Relaxed structures: Mg3ZnO4

A uniaxial stress strained Mg3ZnO4 along [11-20]. Positive strain is tensile. Indices refer to the conventional cell of the ordered crystal (R-3m). On the cubic axes of the simpler crystal in which Mg and Zn aren't told apart, [11-20] is of the type <110>. The atoms and the rest of the lattice relaxed, so that the only stress is the imposed one.

Mg3ZnO4 (R-3m), -1% uniaxial strain along [11-20], relaxed in PBE:
{"group": "C2/m", "cell": {"a": 5.253, "b": 2.994, "c": 10.017, "beta": 99.82}, "sites": [["Mg", "2d", 0, 0.5, 0.5], ["Mg", "4i", 0.2493, 0, 0.7488], ["O", "4i", 0.1221, 0.5, 0.8702], ["O", "4i", 0.1255, 0, 0.3757], ["Zn", "2a", 0, 0, 0]]}

Mg3ZnO4 (R-3m), -0.5% uniaxial strain along [11-20], relaxed in PBE:
{"group": "C2/m", "cell": {"a": 5.246, "b": 3.009, "c": 10.012, "beta": 99.93}, "sites": [["Mg", "2d", 0, 0.5, 0.5], ["Mg", "4i", 0.2495, 0, 0.7489], ["O", "4i", 0.1227, 0.5, 0.8703], ["O", "4i", 0.1253, 0, 0.3757], ["Zn", "2a", 0, 0, 0]]}

Mg3ZnO4 (R-3m), +0.5% uniaxial strain along [11-20], relaxed in PBE:
{"group": "C2/m", "cell": {"a": 5.231, "b": 3.039, "c": 10.004, "beta": 100.17}, "sites": [["Mg", "2d", 0, 0.5, 0.5], ["Mg", "4i", 0.2499, 0, 0.749], ["O", "4i", 0.1242, 0.5, 0.8704], ["O", "4i", 0.1251, 0, 0.3756], ["Zn", "2a", 0, 0, 0]]}

Mg3ZnO4 (R-3m), +1% uniaxial strain along [11-20], relaxed in PBE:
{"group": "C2/m", "cell": {"a": 5.223, "b": 3.055, "c": 10.0, "beta": 100.3}, "sites": [["Mg", "2d", 0, 0.5, 0.5], ["Mg", "4i", 0.2499, 0.5, 0.251], ["O", "4i", 0.1249, 0, 0.3756], ["O", "4i", 0.125, 0.5, 0.8705], ["Zn", "2a", 0, 0, 0]]}

Mg3ZnO4 (R-3m), +1% uniaxial strain along [11-20], other dimensions held, relaxed in PBE:
{"group": "C2/m", "cell": {"a": 5.238, "b": 3.055, "c": 10.007, "beta": 100.05}, "sites": [["Mg", "2d", 0, 0.5, 0.5], ["Mg", "4i", 0.2496, 0, 0.7491], ["O", "4i", 0.1239, 0.5, 0.8705], ["O", "4i", 0.1252, 0, 0.3756], ["Zn", "2a", 0, 0, 0]]}
